Relaxed structures: Al4NP2As

In Al4NP2As, a fraction x of the Al atoms was replaced by In. Every composition used one cell of 8 atoms with 4 of these sites, and the atoms and the lattice relaxed.

Al4NP2As (Pm), relaxed in SOGGA11 (VASP):
{"group": "Pm", "cell": {"a": 6.017, "b": 3.68, "c": 6.446, "beta": 90.48}, "sites": [["Al", "1a", 0.0204, 0, 0.717], ["Al", "1a", 0.5304, 0, 0.3354], ["Al", "1b", 0.0196, 0.5, 0.1159], ["Al", "1b", 0.4365, 0.5, 0.8291], ["As", "1a", 0.1262, 0, 0.3419], ["N", "1b", 0.1184, 0.5, 0.8321], ["P", "1a", 0.6212, 0, 0.6855], ["P", "1b", 0.6312, 0.5, 0.1432]]}

Al4NP2As (Pm), relaxed in TPSSh (VASP):
{"group": "Pm", "cell": {"a": 6.037, "b": 3.693, "c": 6.457, "beta": 90.42}, "sites": [["Al", "1a", 0.0183, 0, 0.7127], ["Al", "1a", 0.5279, 0, 0.334], ["Al", "1b", 0.0181, 0.5, 0.1188], ["Al", "1b", 0.4402, 0.5, 0.8303], ["As", "1a", 0.1273, 0, 0.3402], ["N", "1b", 0.121, 0.5, 0.8353], ["P", "1a", 0.6202, 0, 0.683], ["P", "1b", 0.631, 0.5, 0.1456]]}

Al4NP2As (Pm), relaxed in LDA (CP2K):
{"group": "Pm", "cell": {"a": 5.984, "b": 3.655, "c": 6.403, "beta": 90.45}, "sites": [["Al", "1a", 0.0188, 0, 0.7134], ["Al", "1a", 0.5274, 0, 0.3343], ["Al", "1b", 0.0185, 0.5, 0.1184], ["Al", "1b", 0.4402, 0.5, 0.8301], ["As", "1a", 0.1267, 0, 0.3404], ["N", "1b", 0.1208, 0.5, 0.8349], ["P", "1a", 0.6203, 0, 0.6832], ["P", "1b", 0.6313, 0.5, 0.1452]]}

Al3InNP2As (Pm), relaxed in r2SCAN (our DFT code):
{"group": "Pm", "cell": {"a": 6.155, "b": 3.721, "c": 6.685, "beta": 91.52}, "sites": [["Al", "1a", 0.0239, 0, 0.7084], ["Al", "1a", 0.5268, 0, 0.3418], ["Al", "1b", 0.4434, 0.5, 0.8221], ["As", "1a", 0.1384, 0, 0.3615], ["In", "1b", 0.0088, 0.5, 0.1239], ["N", "1b", 0.1305, 0.5, 0.8107], ["P", "1a", 0.6285, 0, 0.6838], ["P", "1b", 0.6036, 0.5, 0.1478]]}

Al3InNP2As (Pm), relaxed in PBEsol (our DFT code):
{"group": "Pm", "cell": {"a": 6.136, "b": 3.705, "c": 6.682, "beta": 91.61}, "sites": [["Al", "1a", 0.024, 0, 0.7114], ["Al", "1a", 0.5302, 0, 0.3424], ["Al", "1b", 0.4414, 0.5, 0.8204], ["As", "1a", 0.139, 0, 0.3628], ["In", "1b", 0.0089, 0.5, 0.1224], ["N", "1b", 0.1282, 0.5, 0.8099], ["P", "1a", 0.6288, 0, 0.685], ["P", "1b", 0.6034, 0.5, 0.1457]]}

Al3InNP2As (Pm), relaxed in SOGGA11 (VASP):
{"group": "Pm", "cell": {"a": 6.116, "b": 3.698, "c": 6.733, "beta": 92.22}, "sites": [["Al", "1a", 0.026, 0, 0.7123], ["Al", "1a", 0.5343, 0, 0.3454], ["Al", "1b", 0.4379, 0.5, 0.8192], ["As", "1a", 0.1395, 0, 0.3672], ["In", "1b", 0.0117, 0.5, 0.1166], ["N", "1b", 0.1259, 0.5, 0.8053], ["P", "1a", 0.6297, 0, 0.6884], ["P", "1b", 0.599, 0.5, 0.1456]]}

Al3InNP2As (Pm), relaxed in LDA (CP2K):
{"group": "Pm", "cell": {"a": 6.098, "b": 3.677, "c": 6.636, "beta": 91.51}, "sites": [["Al", "1a", 0.0236, 0, 0.7115], ["Al", "1a", 0.5298, 0, 0.3421], ["Al", "1b", 0.4421, 0.5, 0.8207], ["As", "1a", 0.1396, 0, 0.363], ["In", "1b", 0.0083, 0.5, 0.1228], ["N", "1b", 0.1292, 0.5, 0.8098], ["P", "1a", 0.6286, 0, 0.6842], ["P", "1b", 0.6029, 0.5, 0.1459]]}

Al2In2NP2As (Pm), relaxed in PBEsol (our DFT code):
{"group": "Pm", "cell": {"a": 6.249, "b": 3.892, "c": 6.705, "beta": 90.7}, "sites": [["Al", "1b", 0.0225, 0.5, 0.8825], ["Al", "1b", 0.4415, 0.5, 0.1618], ["As", "1a", 0.1138, 0, 0.6771], ["In", "1a", 0.0134, 0, 0.2884], ["In", "1a", 0.5288, 0, 0.6691], ["N", "1b", 0.1382, 0.5, 0.1456], ["P", "1a", 0.5999, 0, 0.3043], ["P", "1b", 0.6458, 0.5, 0.8712]]}

Al2In2NP2As (Pm), relaxed in SOGGA11 (VASP):
{"group": "Pm", "cell": {"a": 6.247, "b": 3.914, "c": 6.754, "beta": 91.39}, "sites": [["Al", "1b", 0.026, 0.5, 0.8829], ["Al", "1b", 0.4387, 0.5, 0.1619], ["As", "1a", 0.1082, 0, 0.6771], ["In", "1a", 0.0162, 0, 0.2809], ["In", "1a", 0.5318, 0, 0.6702], ["N", "1b", 0.1379, 0.5, 0.1451], ["P", "1a", 0.5965, 0, 0.302], ["P", "1b", 0.6486, 0.5, 0.8799]]}

Al2In2NP2As (Pm), relaxed in TPSSh (VASP):
{"group": "Pm", "cell": {"a": 6.263, "b": 3.913, "c": 6.727, "beta": 90.88}, "sites": [["Al", "1b", 0.0223, 0.5, 0.8821], ["Al", "1b", 0.4421, 0.5, 0.1608], ["As", "1a", 0.1134, 0, 0.6786], ["In", "1a", 0.0132, 0, 0.2887], ["In", "1a", 0.529, 0, 0.6701], ["N", "1b", 0.1397, 0.5, 0.1436], ["P", "1a", 0.5979, 0, 0.3045], ["P", "1b", 0.6463, 0.5, 0.8717]]}

Al2In2NP2As (Pm), relaxed in LDA (CP2K):
{"group": "Pm", "cell": {"a": 6.209, "b": 3.862, "c": 6.659, "beta": 90.66}, "sites": [["Al", "1b", 0.0225, 0.5, 0.8825], ["Al", "1b", 0.4418, 0.5, 0.1616], ["As", "1a", 0.1133, 0, 0.6777], ["In", "1a", 0.0132, 0, 0.2889], ["In", "1a", 0.5284, 0, 0.6689], ["N", "1b", 0.1389, 0.5, 0.1449], ["P", "1a", 0.5996, 0, 0.3039], ["P", "1b", 0.6463, 0.5, 0.8716]]}

AlIn3NP2As (Pm), relaxed in r2SCAN (our DFT code):
{"group": "Pm", "cell": {"a": 6.488, "b": 3.851, "c": 6.956, "beta": 91.58}, "sites": [["Al", "1a", 0.0176, 0, 0.7099], ["As", "1a", 0.1255, 0, 0.3622], ["In", "1a", 0.5242, 0, 0.342], ["In", "1b", 0.0125, 0.5, 0.126], ["In", "1b", 0.4477, 0.5, 0.8192], ["N", "1b", 0.1046, 0.5, 0.8135], ["P", "1a", 0.6472, 0, 0.6833], ["P", "1b", 0.6247, 0.5, 0.1438]]}

AlIn3NP2As (Pm), relaxed in PBEsol (our DFT code):
{"group": "Pm", "cell": {"a": 6.461, "b": 3.825, "c": 6.942, "beta": 91.68}, "sites": [["Al", "1a", 0.019, 0, 0.7134], ["As", "1a", 0.1254, 0, 0.3634], ["In", "1a", 0.5251, 0, 0.3422], ["In", "1b", 0.0128, 0.5, 0.1246], ["In", "1b", 0.446, 0.5, 0.8178], ["N", "1b", 0.1037, 0.5, 0.813], ["P", "1a", 0.6471, 0, 0.6837], ["P", "1b", 0.6248, 0.5, 0.1418]]}

AlIn3NP2As (Pm), relaxed in SOGGA11 (VASP):
{"group": "Pm", "cell": {"a": 6.495, "b": 3.827, "c": 7.021, "beta": 92.38}, "sites": [["Al", "1a", 0.019, 0, 0.7179], ["As", "1a", 0.1243, 0, 0.3713], ["In", "1a", 0.5301, 0, 0.3439], ["In", "1b", 0.0181, 0.5, 0.1209], ["In", "1b", 0.438, 0.5, 0.8121], ["N", "1b", 0.0979, 0.5, 0.8098], ["P", "1a", 0.6514, 0, 0.6881], ["P", "1b", 0.6252, 0.5, 0.1361]]}

AlIn3NP2As (Pm), relaxed in LDA (CP2K):
{"group": "Pm", "cell": {"a": 6.427, "b": 3.8, "c": 6.902, "beta": 91.59}, "sites": [["Al", "1a", 0.0188, 0, 0.7134], ["As", "1a", 0.125, 0, 0.3633], ["In", "1a", 0.5243, 0, 0.3422], ["In", "1b", 0.0128, 0.5, 0.1249], ["In", "1b", 0.4467, 0.5, 0.8182], ["N", "1b", 0.1038, 0.5, 0.8129], ["P", "1a", 0.6475, 0, 0.6832], ["P", "1b", 0.6251, 0.5, 0.1419]]}

In4NP2As (Pm), relaxed in TPSSh (VASP):
{"group": "Pm", "cell": {"a": 6.619, "b": 4.037, "c": 7.055, "beta": 90.42}, "sites": [["As", "1a", 0.1303, 0, 0.3404], ["In", "1a", 0.0131, 0, 0.7048], ["In", "1a", 0.5257, 0, 0.3349], ["In", "1b", 0.0145, 0.5, 0.1286], ["In", "1b", 0.4505, 0.5, 0.8297], ["N", "1b", 0.1185, 0.5, 0.8319], ["P", "1a", 0.621, 0, 0.6809], ["P", "1b", 0.6304, 0.5, 0.1489]]}

In4NP2As (Pm), relaxed in LDA (CP2K):
{"group": "Pm", "cell": {"a": 6.551, "b": 3.977, "c": 6.975, "beta": 90.43}, "sites": [["As", "1a", 0.1304, 0, 0.3412], ["In", "1a", 0.0127, 0, 0.7053], ["In", "1a", 0.5252, 0, 0.3354], ["In", "1b", 0.014, 0.5, 0.1278], ["In", "1b", 0.4505, 0.5, 0.8296], ["N", "1b", 0.1187, 0.5, 0.8317], ["P", "1a", 0.6217, 0, 0.6808], ["P", "1b", 0.6308, 0.5, 0.1482]]}
